Relaxed structures: ZnGa2GeO6

In ZnGa2GeO6, every Ge atom was replaced by Si, Sn or Hf. Each began in the structure of ZnGa2GeO6, and the atoms and the lattice relaxed within its symmetry.

ZnGa2GeO6 (P-6m2), unstable to distortion according to a learned potential, relaxed in r2SCAN+D3(BJ) (VASP):
{"group": "P-6m2", "cell": {"a": 3.184, "c": 12.167}, "sites": [["Ga", "2g", 0, 0, 0.2508], ["Ge", "1c", "1/3", "2/3", 0], ["O", "1a", 0, 0, 0], ["O", "1b", 0, 0, 0.5], ["O", "2h", "1/3", "2/3", 0.1485], ["O", "2i", "2/3", "1/3", 0.3042], ["Zn", "1f", "2/3", "1/3", 0.5]]}

ZnGa2GeO6 (P-6m2), unstable to distortion according to a learned potential, relaxed in rev-vdW-DF2 (VASP):
{"group": "P-6m2", "cell": {"a": 3.212, "c": 12.36}, "sites": [["Ga", "2g", 0, 0, 0.2486], ["Ge", "1c", "1/3", "2/3", 0], ["O", "1a", 0, 0, 0], ["O", "1b", 0, 0, 0.5], ["O", "2h", "1/3", "2/3", 0.1478], ["O", "2i", "2/3", "1/3", 0.303], ["Zn", "1f", "2/3", "1/3", 0.5]]}

ZnGa2SiO6 (P-6m2), unstable to distortion according to a learned potential, relaxed in r2SCAN+D3(BJ) (VASP):
{"group": "P-6m2", "cell": {"a": 3.125, "c": 12.211}, "sites": [["Ga", "2g", 0, 0, 0.2424], ["O", "1a", 0, 0, 0], ["O", "1b", 0, 0, 0.5], ["O", "2h", "1/3", "2/3", 0.1369], ["O", "2i", "2/3", "1/3", 0.296], ["Si", "1c", "1/3", "2/3", 0], ["Zn", "1f", "2/3", "1/3", 0.5]]}

ZnGa2SiO6 (P-6m2), unstable to distortion according to a learned potential, relaxed in rev-vdW-DF2 (VASP):
{"group": "P-6m2", "cell": {"a": 3.149, "c": 12.424}, "sites": [["Ga", "2g", 0, 0, 0.24], ["O", "1a", 0, 0, 0], ["O", "1b", 0, 0, 0.5], ["O", "2h", "1/3", "2/3", 0.136], ["O", "2i", "2/3", "1/3", 0.2946], ["Si", "1c", "1/3", "2/3", 0], ["Zn", "1f", "2/3", "1/3", 0.5]]}

ZnGa2SnO6 (P-6m2), unstable to distortion according to a learned potential, relaxed in r2SCAN+D3(BJ) (VASP):
{"group": "P-6m2", "cell": {"a": 3.328, "c": 11.912}, "sites": [["Ga", "2g", 0, 0, 0.2695], ["O", "1a", 0, 0, 0], ["O", "1b", 0, 0, 0.5], ["O", "2h", "1/3", "2/3", 0.1672], ["O", "2i", "2/3", "1/3", 0.3167], ["Sn", "1c", "1/3", "2/3", 0], ["Zn", "1f", "2/3", "1/3", 0.5]]}

ZnGa2SnO6 (P-6m2), unstable to distortion according to a learned potential, relaxed in rev-vdW-DF2 (VASP):
{"group": "P-6m2", "cell": {"a": 3.358, "c": 12.073}, "sites": [["Ga", "2g", 0, 0, 0.2672], ["O", "1a", 0, 0, 0], ["O", "1b", 0, 0, 0.5], ["O", "2h", "1/3", "2/3", 0.1668], ["O", "2i", "2/3", "1/3", 0.3165], ["Sn", "1c", "1/3", "2/3", 0], ["Zn", "1f", "2/3", "1/3", 0.5]]}

ZnGa2HfO6 (P-6m2), unstable to distortion according to a learned potential, relaxed in rev-vdW-DF2 (VASP):
{"group": "P-6m2", "cell": {"a": 3.335, "c": 12.233}, "sites": [["Ga", "2g", 0, 0, 0.2665], ["Hf", "1c", "1/3", "2/3", 0], ["O", "1a", 0, 0, 0], ["O", "1b", 0, 0, 0.5], ["O", "2h", "1/3", "2/3", 0.166], ["O", "2i", "2/3", "1/3", 0.3166], ["Zn", "1f", "2/3", "1/3", 0.5]]}

ZnGa2SiO6 (P-6m2), held on the lattice of ZnGa2GeO6, relaxed in r2SCAN+D3(BJ) (VASP):
{"group": "P-6m2", "cell": {"a": 3.184, "c": 12.167}, "sites": [["Ga", "2g", 0, 0, 0.2427], ["O", "1a", 0, 0, 0], ["O", "1b", 0, 0, 0.5], ["O", "2h", "1/3", "2/3", 0.1372], ["O", "2i", "2/3", "1/3", 0.2945], ["Si", "1c", "1/3", "2/3", 0], ["Zn", "1f", "2/3", "1/3", 0.5]]}

ZnGa2SiO6 (P-6m2), held on the lattice of ZnGa2GeO6, relaxed in rev-vdW-DF2 (VASP):
{"group": "P-6m2", "cell": {"a": 3.212, "c": 12.361}, "sites": [["Ga", "2g", 0, 0, 0.2404], ["O", "1a", 0, 0, 0], ["O", "1b", 0, 0, 0.5], ["O", "2h", "1/3", "2/3", 0.1364], ["O", "2i", "2/3", "1/3", 0.2933], ["Si", "1c", "1/3", "2/3", 0], ["Zn", "1f", "2/3", "1/3", 0.5]]}
